Relaxed structures: SnSiO4

Films of SnSiO4 with (010) faces were cut to different thicknesses. Each has the bulk's composition, and bare surfaces. Indices refer to the conventional cell of the ordered crystal (Cmmm). On the tetragonal axes of the simpler crystal in which Si and Sn aren't told apart, (010) is of the type {110}. The in-plane lattice was held at the bulk's, and all atoms relaxed.

The (010) surface of SnSiO4 (Cmmm), 6.5 Å film, relaxed in PBE (Quantum ESPRESSO):
12
Lattice="2.9774 0 0 0 6.3269 0 0 0 18.5496" pbc="T T F"
O 1.489 3.163 6.351
Si 0 3.163 7.26
O 0 1.32 7.396
O 0 5.007 7.396
Sn 1.489 0 7.885
O 1.489 3.163 8.67
O 1.489 0 9.88
Sn 1.489 3.163 10.664
O 0 1.843 11.154
O 0 4.483 11.154
Si 0 0 11.289
O 1.489 0 12.198

The (010) surface of SnSiO4 (Cmmm), 9.8 Å film, relaxed in PBE (Quantum ESPRESSO):
18
Lattice="2.9774 0 0 0 6.3269 0 0 0 21.8025" pbc="T T F"
O 1.489 3.163 6.479
O 0 1.314 7.406
Si 0 3.163 7.425
O 0 5.013 7.406
Sn 1.489 0 7.753
O 1.489 3.163 8.796
O 1.489 0 9.761
Si 0 0 10.901
O 0 1.737 10.901
Sn 1.489 3.163 10.901
O 0 4.59 10.901
O 1.489 0 12.042
O 1.489 3.163 13.006
Sn 1.489 0 14.05
O 0 1.314 14.397
Si 0 3.163 14.378
O 0 5.013 14.397
O 1.489 3.163 15.323

The (010) surface of SnSiO4 (Cmmm), 13.0 Å film, relaxed in PBE (Quantum ESPRESSO):
24
Lattice="2.9774 0 0 0 6.3269 0 0 0 25.0553" pbc="T T F"
O 1.489 3.163 6.411
Si 0 3.163 7.347
O 0 1.313 7.402
O 0 5.014 7.402
Sn 1.489 0 7.811
O 1.489 3.163 8.723
O 1.489 0 9.818
Sn 1.489 3.163 10.777
O 0 1.764 10.925
O 0 4.563 10.925
Si 0 0 11.026
O 1.489 0 12.117
O 1.489 3.163 12.939
Si 0 3.163 14.029
O 0 1.4 14.13
O 0 4.927 14.13
Sn 1.489 0 14.278
O 1.489 3.163 15.238
O 1.489 0 16.332
Sn 1.489 3.163 17.244
Si 0 0 17.708
O 0 1.85 17.653
O 0 4.477 17.653
O 1.489 0 18.644
